Relaxed structures: CdZn2S3

Films of CdZn2S3 with (10-10) faces were cut to different thicknesses. Each has the bulk's composition, and bare surfaces. Indices refer to the conventional cell of the ordered crystal (P31m). On the hexagonal axes of the simpler crystal in which Zn and Cd aren't told apart, (10-10) is of the type {11-20}. The in-plane lattice was held at the bulk's, and all atoms relaxed.

CdZn2S3 (P31m), relaxed in HSE06:
{"group": "P31m", "cell": {"a": 6.826, "c": 6.457}, "sites": [["Cd", "2b", "1/3", "2/3", 0.0028], ["S", "1a", 0, 0, 0.3671], ["S", "2b", "1/3", "2/3", 0.3957], ["S", "3c", 0, 0.3145, 0.8628], ["Zn", "1a", 0, 0, 0.0003], ["Zn", "3c", 0, 0.3274, 0.4991]]}

CdZn2S3 (P31m), relaxed in r2SCAN+D3(BJ)-ATM:
{"group": "P31m", "cell": {"a": 6.759, "c": 6.415}, "sites": [["Cd", "2b", "1/3", "2/3", 0.0042], ["S", "1a", 0, 0, 0.3659], ["S", "2b", "1/3", "2/3", 0.3973], ["S", "3c", 0, 0.3131, 0.8611], ["Zn", "1a", 0, 0, 0.0009], ["Zn", "3c", 0, 0.3268, 0.499]]}

The (10-10) surface of CdZn2S3 (P31m), 5.8 Å film, relaxed in HSE06:
12
Lattice="6.8261 0 0 0 6.4571 0 0 0 16.8893" pbc="T T F"
S 6.736 2.536 6.432
S 2.478 5.516 6.416
Cd 0.299 0.137 6.735
Zn 1.959 3.376 6.916
S 3.375 2.287 8.445
Zn 5.654 3.127 8.445
S 5.604 5.52 8.445
Zn 3.379 6.293 8.445
Zn 1.959 3.376 9.974
Cd 0.299 0.137 10.154
S 6.736 2.536 10.458
S 2.478 5.516 10.474

The (10-10) surface of CdZn2S3 (P31m), 5.8 Å film, relaxed in PBEsol:
12
Lattice="6.7363 0 0 0 6.391 0 0 0 16.8893" pbc="T T F"
S 6.633 2.518 6.441
S 2.465 5.453 6.425
Cd 0.314 0.145 6.788
Zn 1.919 3.348 6.965
S 3.34 2.249 8.445
Zn 5.585 3.088 8.445
S 5.513 5.45 8.445
Zn 3.318 6.229 8.445
Zn 1.919 3.348 9.924
Cd 0.314 0.145 10.102
S 6.633 2.518 10.448
S 2.465 5.453 10.464

The (10-10) surface of CdZn2S3 (P31m), 5.8 Å film, relaxed in r2SCAN:
12
Lattice="6.7871 0 0 0 6.4368 0 0 0 16.8893" pbc="T T F"
S 6.693 2.54 6.44
S 2.478 5.489 6.423
Cd 0.304 0.141 6.754
Zn 1.941 3.37 6.945
S 3.358 2.269 8.445
Zn 5.619 3.118 8.445
S 5.559 5.493 8.445
Zn 3.354 6.272 8.445
Zn 1.941 3.37 9.944
Cd 0.304 0.141 10.136
S 6.693 2.54 10.45
S 2.478 5.489 10.466

The (10-10) surface of CdZn2S3 (P31m), 5.8 Å film, relaxed in r2SCAN+D3(BJ)-ATM:
12
Lattice="6.7592 0 0 0 6.4154 0 0 0 16.8893" pbc="T T F"
S 6.656 2.534 6.438
S 2.478 5.472 6.421
Cd 0.304 0.139 6.753
Zn 1.932 3.358 6.945
S 3.341 2.259 8.445
Zn 5.593 3.105 8.445
S 5.54 5.474 8.445
Zn 3.34 6.251 8.445
Zn 1.932 3.358 9.944
Cd 0.304 0.139 10.137
S 6.656 2.534 10.452
S 2.478 5.472 10.469

The (10-10) surface of CdZn2S3 (P31m), 11.7 Å film, relaxed in HSE06:
24
Lattice="6.8261 0 0 0 6.4571 0 0 0 22.7233" pbc="T T F"
S 2.47 5.545 6.3
S 6.78 2.574 6.448
Cd 0.333 0.18 6.772
Zn 1.976 3.449 6.986
Zn 3.403 6.387 8.249
S 3.402 2.325 8.446
Zn 5.64 3.179 8.381
S 5.577 5.549 8.38
S 2.324 5.531 10.185
S 6.809 2.506 10.378
Zn 2.28 3.176 10.383
Cd 6.787 6.413 10.435
S 3.396 2.506 12.345
Zn 5.693 3.176 12.34
Cd 3.374 6.413 12.288
S 5.737 5.531 12.538
S 6.815 2.325 14.277
Zn 2.227 3.179 14.342
S 2.164 5.549 14.343
Zn 6.816 6.387 14.474
Zn 5.389 3.449 15.737
Cd 3.746 0.18 15.951
S 3.367 2.574 16.276
S 5.883 5.545 16.424

The (10-10) surface of CdZn2S3 (P31m), 11.7 Å film, relaxed in PBEsol:
24
Lattice="6.7363 0 0 0 6.391 0 0 0 22.7233" pbc="T T F"
S 2.454 5.483 6.339
S 6.683 2.556 6.506
Cd 0.352 0.188 6.875
Zn 1.943 3.425 7.067
Zn 3.349 6.326 8.279
Zn 5.57 3.142 8.432
S 5.49 5.481 8.425
S 3.364 2.292 8.484
S 2.291 5.466 10.185
S 6.719 2.484 10.398
Zn 2.248 3.14 10.386
Cd 6.69 6.352 10.455
S 3.351 2.484 12.326
Zn 5.616 3.14 12.338
Cd 3.322 6.352 12.269
S 5.659 5.466 12.538
S 6.732 2.292 14.239
Zn 2.202 3.142 14.292
S 2.122 5.481 14.299
Zn 6.717 6.326 14.444
Zn 5.311 3.425 15.656
Cd 3.721 0.188 15.848
S 3.315 2.556 16.217
S 5.823 5.483 16.384

The (10-10) surface of CdZn2S3 (P31m), 11.7 Å film, relaxed in r2SCAN:
24
Lattice="6.7871 0 0 0 6.4368 0 0 0 22.7233" pbc="T T F"
S 2.472 5.518 6.312
S 6.74 2.575 6.483
Cd 0.345 0.182 6.818
Zn 1.964 3.446 7.026
Zn 3.381 6.368 8.254
Zn 5.607 3.17 8.407
S 5.533 5.523 8.402
S 3.385 2.309 8.46
S 2.308 5.505 10.171
S 6.769 2.508 10.391
Zn 2.266 3.166 10.38
Cd 6.74 6.398 10.452
S 3.375 2.508 12.332
Zn 5.66 3.166 12.344
Cd 3.346 6.398 12.272
S 5.702 5.505 12.552
S 6.778 2.309 14.263
Zn 2.213 3.17 14.316
S 2.14 5.523 14.321
Zn 6.775 6.368 14.469
Zn 5.357 3.446 15.697
Cd 3.739 0.182 15.906
S 3.347 2.575 16.241
S 5.865 5.518 16.411

The (10-10) surface of CdZn2S3 (P31m), 11.7 Å film, relaxed in r2SCAN+D3(BJ)-ATM:
24
Lattice="6.7592 0 0 0 6.4154 0 0 0 22.7233" pbc="T T F"
S 2.47 5.501 6.316
S 6.706 2.569 6.492
Cd 0.345 0.18 6.833
Zn 1.956 3.436 7.036
Zn 3.368 6.348 8.26
Zn 5.582 3.158 8.419
S 5.512 5.503 8.418
S 3.369 2.3 8.471
S 2.298 5.485 10.169
S 6.74 2.499 10.395
Zn 2.255 3.155 10.382
Cd 6.712 6.379 10.462
S 3.36 2.499 12.328
Zn 5.634 3.155 12.341
Cd 3.333 6.379 12.262
S 5.678 5.485 12.554
S 6.749 2.3 14.252
Zn 2.203 3.158 14.305
S 2.133 5.503 14.305
Zn 6.747 6.348 14.463
Zn 5.336 3.436 15.687
Cd 3.725 0.18 15.89
S 3.327 2.569 16.232
S 5.85 5.501 16.407

The (10-10) surface of CdZn2S3 (P31m), 17.5 Å film, relaxed in HSE06:
36
Lattice="6.8261 0 0 0 6.4571 0 0 0 28.5572" pbc="T T F"
S 2.487 5.554 6.258
S 6.794 2.588 6.424
Cd 0.349 0.19 6.707
Zn 1.991 3.463 6.96
Zn 3.413 6.401 8.21
S 5.586 5.56 8.306
S 3.411 2.339 8.427
Zn 5.653 3.191 8.36
S 2.34 5.548 10.148
Cd 6.805 6.438 10.339
S 6.812 2.527 10.368
Zn 2.281 3.195 10.36
S 3.399 2.521 12.331
Cd 3.374 6.434 12.269
Zn 5.693 3.193 12.352
S 5.726 5.545 12.416
S 6.808 2.342 14.279
Zn 2.208 3.2 14.279
S 2.13 5.551 14.279
Zn 6.802 6.431 14.279
S 5.726 5.545 16.141
S 3.399 2.521 16.226
Zn 5.693 3.193 16.205
Cd 3.374 6.434 16.288
S 6.812 2.527 18.19
Zn 2.281 3.195 18.198
Cd 6.805 6.438 18.218
S 2.34 5.548 18.409
S 3.411 2.339 20.131
Zn 5.653 3.191 20.197
S 5.586 5.56 20.251
Zn 3.413 6.401 20.347
Zn 1.991 3.463 21.597
Cd 0.349 0.19 21.85
S 6.794 2.588 22.133
S 2.487 5.554 22.3

The (10-10) surface of CdZn2S3 (P31m), 17.5 Å film, relaxed in PBEsol:
36
Lattice="6.7363 0 0 0 6.391 0 0 0 28.5572" pbc="T T F"
S 2.475 5.491 6.337
S 6.698 2.571 6.522
Cd 0.371 0.199 6.845
Zn 1.96 3.44 7.083
Zn 3.36 6.34 8.281
Zn 5.583 3.153 8.45
S 5.501 5.491 8.382
S 3.374 2.306 8.508
S 2.31 5.483 10.189
S 6.722 2.504 10.425
Zn 2.25 3.159 10.406
Cd 6.711 6.376 10.389
Cd 3.323 6.376 12.29
S 3.351 2.501 12.358
Zn 5.615 3.159 12.382
S 5.648 5.48 12.445
S 6.716 2.314 14.279
Zn 2.174 3.167 14.279
S 2.095 5.489 14.279
Zn 6.709 6.371 14.279
S 5.648 5.48 16.112
S 3.351 2.501 16.2
Zn 5.615 3.159 16.175
Cd 3.323 6.376 16.267
S 6.722 2.504 18.132
Zn 2.25 3.159 18.151
Cd 6.711 6.376 18.168
S 2.31 5.483 18.369
S 3.374 2.306 20.049
Zn 5.583 3.153 20.108
S 5.501 5.491 20.175
Zn 3.36 6.34 20.276
Zn 1.96 3.44 21.474
Cd 0.371 0.199 21.713
S 6.698 2.571 22.035
S 2.475 5.491 22.22

The (10-10) surface of CdZn2S3 (P31m), 17.5 Å film, relaxed in r2SCAN:
36
Lattice="6.7871 0 0 0 6.4368 0 0 0 28.5572" pbc="T T F"
S 2.492 5.524 6.288
S 6.756 2.588 6.475
Cd 0.363 0.191 6.764
Zn 1.98 3.458 7.019
Zn 3.392 6.381 8.234
S 5.544 5.532 8.339
Zn 5.62 3.18 8.402
S 3.395 2.322 8.462
S 2.328 5.521 10.153
S 6.772 2.528 10.396
Zn 2.268 3.186 10.377
Cd 6.762 6.424 10.363
S 3.376 2.524 12.343
Cd 3.347 6.421 12.275
Zn 5.658 3.185 12.368
S 5.692 5.52 12.435
S 6.767 2.33 14.279
Zn 2.189 3.193 14.279
S 2.106 5.528 14.279
Zn 6.759 6.415 14.279
S 5.692 5.52 16.122
S 3.376 2.524 16.215
Zn 5.658 3.185 16.189
Cd 3.347 6.421 16.283
S 6.772 2.528 18.161
Zn 2.268 3.186 18.18
Cd 6.762 6.424 18.195
S 2.328 5.521 18.404
S 3.395 2.322 20.095
Zn 5.62 3.18 20.155
S 5.544 5.532 20.218
Zn 3.392 6.381 20.323
Zn 1.98 3.458 21.538
Cd 0.363 0.191 21.793
S 6.756 2.588 22.082
S 2.492 5.524 22.269

The (10-10) surface of CdZn2S3 (P31m), 17.5 Å film, relaxed in r2SCAN+D3(BJ)-ATM:
36
Lattice="6.7592 0 0 0 6.4154 0 0 0 28.5572" pbc="T T F"
S 2.491 5.507 6.305
S 6.722 2.582 6.496
Cd 0.364 0.189 6.789
Zn 1.973 3.448 7.042
Zn 3.379 6.361 8.253
Zn 5.597 3.167 8.426
S 5.524 5.512 8.363
S 3.38 2.313 8.485
S 2.32 5.502 10.166
S 6.744 2.52 10.412
Zn 2.258 3.174 10.392
Cd 6.735 6.404 10.38
Cd 3.332 6.402 12.28
S 3.361 2.516 12.351
Zn 5.633 3.174 12.377
S 5.667 5.5 12.443
S 6.738 2.321 14.279
Zn 2.178 3.182 14.279
S 2.097 5.509 14.279
Zn 6.73 6.396 14.279
S 5.667 5.5 16.114
S 3.361 2.516 16.206
Zn 5.633 3.174 16.181
Cd 3.332 6.402 16.277
S 6.744 2.52 18.145
Zn 2.258 3.174 18.165
Cd 6.735 6.404 18.177
S 2.32 5.502 18.392
S 3.38 2.313 20.072
Zn 5.597 3.167 20.131
S 5.524 5.512 20.194
Zn 3.379 6.361 20.304
Zn 1.973 3.448 21.515
Cd 0.364 0.189 21.768
S 6.722 2.582 22.061
S 2.491 5.507 22.252
